Crystal record: Hf2TeSeS8 (P-1)

This crystal was derived from ZrTeS4 (C2/m) by replacing Zr by Hf, then replacing 50% of the Te by Se in an ordered pattern.

How was it computed?
The geometry is from r2SCAN+D3(BJ) (our DFT code, 500 eV cutoff) under symmetry constraints. Values from the hybrid HSE06+D3(BJ) (our DFT code) and rVV10 (our DFT code) follow a separate relaxation.

Computing times, on virtual CPUs of a shared Intel Xeon server
Method | k-points | One run
r2SCAN+D3(BJ) (our DFT code) | 4×4×4 | 1.9 min on 1 CPU
r2SCAN+D3(BJ) (GPAW) | 4×4×4 | not given
rVV10 (our DFT code) | 4×4×4 | 73 s on 1 CPU
r2SCAN+D3(BJ)+SOC (our DFT code) | 4×4×4 | 2.5 min on 2 CPUs
DD-RSH-CAM (VASP) | 2×2×2 | not given
HSE06+D3(BJ) (our DFT code) | 3×3×3 | 79 s on 2 CPUs
One run is the wall time to compute the 12-atom cell from scratch, at fixed geometry with those k-points, plus any analysis of its bands, orbitals and charges, which differs between methods. One run of DD-RSH-CAM (VASP) leaves out the run for its permittivity. Semilocal runs correct the energies, forces and stresses of HSE06+D3(BJ) (our DFT code) for a coarse k-mesh, and a single run's time leaves them out.

Spin-orbit coupling is left out of the properties listed below, though the crystal holds Te. The formation energy's elemental references include the S8 molecule. HSE06+D3(BJ) (our DFT code): In tests on layered crystals, this functional made a layer's own lattice about 1% too small, and put the layers about 3% too close. The HSE06+D3(BJ) k-mesh is coarse, which can put its gap about 0.05 eV off.

What does the calculation predict?
Property | r2SCAN+D3(BJ) | HSE06+D3(BJ) | rVV10
Band gap (eV) | 0.61 | 0.92 | 0.48
Formation energy (eV/atom) | −0.861 | −0.858 | −0.794
Volume per atom (Å³) | 22.76 | 21.49 | 23.29
Bulk modulus (GPa) | n/a | 43 | 37
Harmonic-mean electron mass (m_e) | 0.222 | 0.212 | 0.197

In r2SCAN+D3(BJ) the gap is direct in this ordered cell; the valence edge is mainly S p; the conduction edge is mainly Se p and Hf d.

What is known of its stability?
At 0 K, r2SCAN+D3(BJ) finds it unstable, with imaginary vibration at the zone centre (down to 93i cm⁻¹).

Where are the atoms?
The crystal is triclinic (P-1). Its primitive cell in fractional coordinates:
a, b, c = 6.887, 6.917, 7.293 Å; α, β, γ = 74.74°, 105.38°, 64.68°
S 0.4531 0.7954 0.6538
S 0.4536 0.7964 0.1751
S 0.5464 0.2036 0.8249
S 0.5469 0.2046 0.3462
S 0.0358 0.7178 0.8295
S 0.0522 0.7078 0.3359
S 0.9478 0.2922 0.6641
S 0.9642 0.2822 0.1705
Hf 0 0 0
Hf 0 0 0.5
Se 0.5 0.5 0.5
Te 0.5 0.5 0